Tetragonal Mg2HgTe3 from first principles

This crystal was built from Cd2HgTe3 (I-4m2; itself made from CdTe by substitution) by replacing Cd by Mg.

We optimised the atoms and lattice with plane-wave PBEsol in VASP, keeping the symmetry. For comparison we relaxed it with the machine-learned potential PET-OMat-S.

Computing times, on virtual CPUs of a shared server
Method | k-points | One run
PBEsol (VASP) | 8×8×8 | 2.1 min on 1 CPU
PET-OMat-S | n/a | under 1 s on 1 CPU
One run is the wall time to compute the 6-atom cell from scratch, at fixed geometry with those k-points, plus any analysis of its bands, orbitals and charges, which differs between methods.

Spin-orbit coupling is left out of the properties listed below, though the crystal holds Hg and Te.

The crystal is tetragonal (I-4m2). Its primitive cell in POSCAR format:
Mg2HgTe3
1.0
0 -4.5888 0
-4.5888 0 0
2.2944 -2.2944 -9.6248
Mg Te Hg
2 3 1
Direct
0.6673 0.3327 0.6655
0.3327 0.6673 0.3345
0.9148 0.5852 0.1705
0.25 0.25 0.5
0.5852 0.9148 0.8295
0 0 0

Mg has 4 Te at 2.78 to 2.79 Å; Hg has 4 Te at 2.82 Å.

At 0 K, PET-OMat-S finds no imaginary vibration in a supercell of 24 atoms.

Property | PBEsol | PET-OMat-S
Band gap (eV) | 1.02 | n/a
Formation energy (eV/atom) | −0.587 | −0.634
Volume per atom (Å³) | 33.78 | 35.27
Bulk modulus (GPa) | n/a | 34
Harmonic-mean electron mass (m_e) | 0.105 | n/a
Harmonic-mean hole mass (m_e) | 0.25 | n/a

In PBEsol the gap is direct; the valence edge is mainly Te p.